Relaxed structures: Zr3TiO8

In Zr3TiO8, every O atom was replaced by S or Se. Each began in the structure of Zr3TiO8, and the atoms and the lattice relaxed within its symmetry.

Zr3TiS8 (I-42m), unstable to distortion according to a learned potential, relaxed in PBEsol (VASP):
{"group": "I-42m", "cell": {"a": 6.13, "c": 12.687}, "sites": [["S", "8i", 0.1978, 0.1978, 0.6581], ["S", "8i", 0.2257, 0.2257, 0.9046], ["Ti", "2a", 0, 0, 0], ["Zr", "2b", 0, 0, 0.5], ["Zr", "4d", 0, 0.5, 0.25]]}
